Relaxed structures: Pb2CdSn2S5

In Pb2CdSn2S5, every Cd atom was replaced by Mg or Hg. Each began in the structure of Pb2CdSn2S5, and the atoms and the lattice relaxed within its symmetry.

Pb2CdSn2S5 (R-3m), relaxed in r2SCAN+SOC (our DFT code):
{"group": "R-3m", "cell": {"a": 4.107, "c": 50.159}, "sites": [["Cd", "3a", 0, 0, 0], ["Pb", "6c", 0, 0, 0.2019], ["S", "3b", 0, 0, 0.5], ["S", "6c", 0, 0, 0.0956], ["S", "6c", 0, 0, 0.3042], ["Sn", "6c", 0, 0, 0.3962]]}

Pb2CdSn2S5 (R-3m), relaxed in HISS (our DFT code):
{"group": "R-3m", "cell": {"a": 4.101, "c": 50.03}, "sites": [["Cd", "3a", 0, 0, 0], ["Pb", "6c", 0, 0, 0.2019], ["S", "3b", 0, 0, 0.5], ["S", "6c", 0, 0, 0.096], ["S", "6c", 0, 0, 0.3042], ["Sn", "6c", 0, 0, 0.3962]]}

Pb2CdSn2S5 (R-3m), relaxed in LDA (CP2K):
{"group": "R-3m", "cell": {"a": 4.033, "c": 48.897}, "sites": [["Cd", "3a", 0, 0, 0], ["Pb", "6c", 0, 0, 0.2016], ["S", "3b", 0, 0, 0.5], ["S", "6c", 0, 0, 0.0964], ["S", "6c", 0, 0, 0.3039], ["Sn", "6c", 0, 0, 0.3966]]}

Pb2MgSn2S5 (R-3m), relaxed in r2SCAN+SOC (our DFT code):
{"group": "R-3m", "cell": {"a": 4.06, "c": 50.447}, "sites": [["Mg", "3a", 0, 0, 0], ["Pb", "6c", 0, 0, 0.2021], ["S", "3b", 0, 0, 0.5], ["S", "6c", 0, 0, 0.0952], ["S", "6c", 0, 0, 0.3061], ["Sn", "6c", 0, 0, 0.3955]]}

Pb2MgSn2S5 (R-3m), relaxed in HISS (our DFT code):
{"group": "R-3m", "cell": {"a": 4.061, "c": 50.192}, "sites": [["Mg", "3a", 0, 0, 0], ["Pb", "6c", 0, 0, 0.2021], ["S", "3b", 0, 0, 0.5], ["S", "6c", 0, 0, 0.0956], ["S", "6c", 0, 0, 0.3059], ["Sn", "6c", 0, 0, 0.3955]]}

Pb2MgSn2S5 (R-3m), relaxed in LDA (CP2K):
{"group": "R-3m", "cell": {"a": 3.996, "c": 49.137}, "sites": [["Mg", "3a", 0, 0, 0], ["Pb", "6c", 0, 0, 0.2018], ["S", "3b", 0, 0, 0.5], ["S", "6c", 0, 0, 0.096], ["S", "6c", 0, 0, 0.3055], ["Sn", "6c", 0, 0, 0.3961]]}

Pb2HgSn2S5 (R-3m), unstable to distortion according to a learned potential, relaxed in r2SCAN+SOC (our DFT code):
{"group": "R-3m", "cell": {"a": 4.126, "c": 49.758}, "sites": [["Hg", "3a", 0, 0, 0], ["Pb", "6c", 0, 0, 0.202], ["S", "3b", 0, 0, 0.5], ["S", "6c", 0, 0, 0.0955], ["S", "6c", 0, 0, 0.303], ["Sn", "6c", 0, 0, 0.3958]]}

Pb2HgSn2S5 (R-3m), unstable to distortion according to a learned potential, relaxed in HSE06 (our DFT code):
{"group": "R-3m", "cell": {"a": 4.13, "c": 49.812}, "sites": [["Hg", "3a", 0, 0, 0], ["Pb", "6c", 0, 0, 0.202], ["S", "3b", 0, 0, 0.5], ["S", "6c", 0, 0, 0.0959], ["S", "6c", 0, 0, 0.3033], ["Sn", "6c", 0, 0, 0.3959]]}

Pb2HgSn2S5 (R-3m), unstable to distortion according to a learned potential, relaxed in HISS (our DFT code):
{"group": "R-3m", "cell": {"a": 4.117, "c": 49.709}, "sites": [["Hg", "3a", 0, 0, 0], ["Pb", "6c", 0, 0, 0.202], ["S", "3b", 0, 0, 0.5], ["S", "6c", 0, 0, 0.0959], ["S", "6c", 0, 0, 0.3035], ["Sn", "6c", 0, 0, 0.3959]]}

Pb2HgSn2S5 (R-3m), unstable to distortion according to a learned potential, relaxed in LDA (CP2K):
{"group": "R-3m", "cell": {"a": 4.047, "c": 48.597}, "sites": [["Hg", "3a", 0, 0, 0], ["Pb", "6c", 0, 0, 0.2017], ["S", "3b", 0, 0, 0.5], ["S", "6c", 0, 0, 0.0963], ["S", "6c", 0, 0, 0.303], ["Sn", "6c", 0, 0, 0.3964]]}

Pb2MgSn2S5 (R-3m), held on the lattice of Pb2CdSn2S5, relaxed in r2SCAN (our DFT code):
{"group": "R-3m", "cell": {"a": 4.113, "c": 50.186}, "sites": [["Mg", "3a", 0, 0, 0], ["Pb", "6c", 0, 0, 0.2021], ["S", "3b", 0, 0, 0.5], ["S", "6c", 0, 0, 0.0954], ["S", "6c", 0, 0, 0.306], ["Sn", "6c", 0, 0, 0.3955]]}

Pb2MgSn2S5 (R-3m), held on the lattice of Pb2CdSn2S5, relaxed in PBEsol (our DFT code):
{"group": "R-3m", "cell": {"a": 4.071, "c": 49.468}, "sites": [["Mg", "3a", 0, 0, 0], ["Pb", "6c", 0, 0, 0.2022], ["S", "3b", 0, 0, 0.5], ["S", "6c", 0, 0, 0.0953], ["S", "6c", 0, 0, 0.306], ["Sn", "6c", 0, 0, 0.3955]]}

Pb2MgSn2S5 (R-3m), held on the lattice of Pb2CdSn2S5, relaxed in r2SCAN+SOC (our DFT code):
{"group": "R-3m", "cell": {"a": 4.107, "c": 50.148}, "sites": [["Mg", "3a", 0, 0, 0], ["Pb", "6c", 0, 0, 0.2021], ["S", "3b", 0, 0, 0.5], ["S", "6c", 0, 0, 0.0953], ["S", "6c", 0, 0, 0.306], ["Sn", "6c", 0, 0, 0.3956]]}

Pb2MgSn2S5 (R-3m), held on the lattice of Pb2CdSn2S5, relaxed in HSE06 (our DFT code):
{"group": "R-3m", "cell": {"a": 4.113, "c": 50.135}, "sites": [["Mg", "3a", 0, 0, 0], ["Pb", "6c", 0, 0, 0.2021], ["S", "3b", 0, 0, 0.5], ["S", "6c", 0, 0, 0.0955], ["S", "6c", 0, 0, 0.306], ["Sn", "6c", 0, 0, 0.3954]]}

Pb2MgSn2S5 (R-3m), held on the lattice of Pb2CdSn2S5, relaxed in HISS (our DFT code):
{"group": "R-3m", "cell": {"a": 4.101, "c": 50.03}, "sites": [["Mg", "3a", 0, 0, 0], ["Pb", "6c", 0, 0, 0.202], ["S", "3b", 0, 0, 0.5], ["S", "6c", 0, 0, 0.0956], ["S", "6c", 0, 0, 0.3058], ["Sn", "6c", 0, 0, 0.3955]]}

Pb2MgSn2S5 (R-3m), held on the lattice of Pb2CdSn2S5, relaxed in LDA (CP2K):
{"group": "R-3m", "cell": {"a": 4.033, "c": 48.89}, "sites": [["Mg", "3a", 0, 0, 0], ["Pb", "6c", 0, 0, 0.2017], ["S", "3b", 0, 0, 0.5], ["S", "6c", 0, 0, 0.096], ["S", "6c", 0, 0, 0.3055], ["Sn", "6c", 0, 0, 0.3961]]}
